Relaxed structures: Pb2Cd3ZnSe6

Hydrostatic pressure was applied to Pb2Cd3ZnSe6. The atoms and the lattice relaxed at each pressure.

Pb2Cd3ZnSe6 (P4/mmm), unstable to distortion according to a learned potential, relaxed in r2SCAN:
{"group": "P4/mmm", "cell": {"a": 4.165, "c": 17.045}, "sites": [["Cd", "1d", 0.5, 0.5, 0.5], ["Cd", "2h", 0.5, 0.5, 0.1574], ["Pb", "2g", 0, 0, 0.3254], ["Se", "1b", 0, 0, 0.5], ["Se", "1c", 0.5, 0.5, 0], ["Se", "2g", 0, 0, 0.1483], ["Se", "2h", 0.5, 0.5, 0.3283], ["Zn", "1a", 0, 0, 0]]}

Pb2Cd3ZnSe6 (P4/mmm), unstable to distortion according to a learned potential, relaxed in PBEsol:
{"group": "P4/mmm", "cell": {"a": 4.113, "c": 16.898}, "sites": [["Cd", "1d", 0.5, 0.5, 0.5], ["Cd", "2h", 0.5, 0.5, 0.1585], ["Pb", "2g", 0, 0, 0.3255], ["Se", "1b", 0, 0, 0.5], ["Se", "1c", 0.5, 0.5, 0], ["Se", "2g", 0, 0, 0.1488], ["Se", "2h", 0.5, 0.5, 0.3273], ["Zn", "1a", 0, 0, 0]]}

Pb2Cd3ZnSe6 (P4/mmm), at 0.5 GPa, relaxed in r2SCAN:
{"group": "P4/mmm", "cell": {"a": 4.153, "c": 17.002}, "sites": [["Cd", "1d", 0.5, 0.5, 0.5], ["Cd", "2h", 0.5, 0.5, 0.1577], ["Pb", "2g", 0, 0, 0.3254], ["Se", "1b", 0, 0, 0.5], ["Se", "1c", 0.5, 0.5, 0], ["Se", "2g", 0, 0, 0.1485], ["Se", "2h", 0.5, 0.5, 0.3286], ["Zn", "1a", 0, 0, 0]]}

Pb2Cd3ZnSe6 (P4/mmm), at 0.5 GPa, relaxed in PBEsol:
{"group": "P4/mmm", "cell": {"a": 4.101, "c": 16.863}, "sites": [["Cd", "1d", 0.5, 0.5, 0.5], ["Cd", "2h", 0.5, 0.5, 0.1587], ["Pb", "2g", 0, 0, 0.3255], ["Se", "1b", 0, 0, 0.5], ["Se", "1c", 0.5, 0.5, 0], ["Se", "2g", 0, 0, 0.1489], ["Se", "2h", 0.5, 0.5, 0.3274], ["Zn", "1a", 0, 0, 0]]}

Pb2Cd3ZnSe6 (P4/mmm), at 1 GPa, relaxed in r2SCAN:
{"group": "P4/mmm", "cell": {"a": 4.141, "c": 16.965}, "sites": [["Cd", "1d", 0.5, 0.5, 0.5], ["Cd", "2h", 0.5, 0.5, 0.1579], ["Pb", "2g", 0, 0, 0.3254], ["Se", "1b", 0, 0, 0.5], ["Se", "1c", 0.5, 0.5, 0], ["Se", "2g", 0, 0, 0.1486], ["Se", "2h", 0.5, 0.5, 0.3287], ["Zn", "1a", 0, 0, 0]]}

Pb2Cd3ZnSe6 (P4/mmm), at 1 GPa, relaxed in PBEsol:
{"group": "P4/mmm", "cell": {"a": 4.089, "c": 16.828}, "sites": [["Cd", "1d", 0.5, 0.5, 0.5], ["Cd", "2h", 0.5, 0.5, 0.1588], ["Pb", "2g", 0, 0, 0.3256], ["Se", "1b", 0, 0, 0.5], ["Se", "1c", 0.5, 0.5, 0], ["Se", "2g", 0, 0, 0.1491], ["Se", "2h", 0.5, 0.5, 0.3275], ["Zn", "1a", 0, 0, 0]]}

Pb2Cd3ZnSe6 (P4/mmm), at 1.5 GPa, relaxed in r2SCAN:
{"group": "P4/mmm", "cell": {"a": 4.129, "c": 16.929}, "sites": [["Cd", "1d", 0.5, 0.5, 0.5], ["Cd", "2h", 0.5, 0.5, 0.1581], ["Pb", "2g", 0, 0, 0.3254], ["Se", "1b", 0, 0, 0.5], ["Se", "1c", 0.5, 0.5, 0], ["Se", "2g", 0, 0, 0.1488], ["Se", "2h", 0.5, 0.5, 0.3288], ["Zn", "1a", 0, 0, 0]]}

Pb2Cd3ZnSe6 (P4/mmm), at 1.5 GPa, relaxed in PBEsol:
{"group": "P4/mmm", "cell": {"a": 4.078, "c": 16.793}, "sites": [["Cd", "1d", 0.5, 0.5, 0.5], ["Cd", "2h", 0.5, 0.5, 0.159], ["Pb", "2g", 0, 0, 0.3256], ["Se", "1b", 0, 0, 0.5], ["Se", "1c", 0.5, 0.5, 0], ["Se", "2g", 0, 0, 0.1492], ["Se", "2h", 0.5, 0.5, 0.3276], ["Zn", "1a", 0, 0, 0]]}

Pb2Cd3ZnSe6 (P4/mmm), at 2 GPa, relaxed in r2SCAN:
{"group": "P4/mmm", "cell": {"a": 4.119, "c": 16.896}, "sites": [["Cd", "1d", 0.5, 0.5, 0.5], ["Cd", "2h", 0.5, 0.5, 0.1583], ["Pb", "2g", 0, 0, 0.3254], ["Se", "1b", 0, 0, 0.5], ["Se", "1c", 0.5, 0.5, 0], ["Se", "2g", 0, 0, 0.1489], ["Se", "2h", 0.5, 0.5, 0.3288], ["Zn", "1a", 0, 0, 0]]}

Pb2Cd3ZnSe6 (P4/mmm), at 2 GPa, relaxed in PBEsol:
{"group": "P4/mmm", "cell": {"a": 4.068, "c": 16.76}, "sites": [["Cd", "1d", 0.5, 0.5, 0.5], ["Cd", "2h", 0.5, 0.5, 0.1592], ["Pb", "2g", 0, 0, 0.3256], ["Se", "1b", 0, 0, 0.5], ["Se", "1c", 0.5, 0.5, 0], ["Se", "2g", 0, 0, 0.1494], ["Se", "2h", 0.5, 0.5, 0.3277], ["Zn", "1a", 0, 0, 0]]}
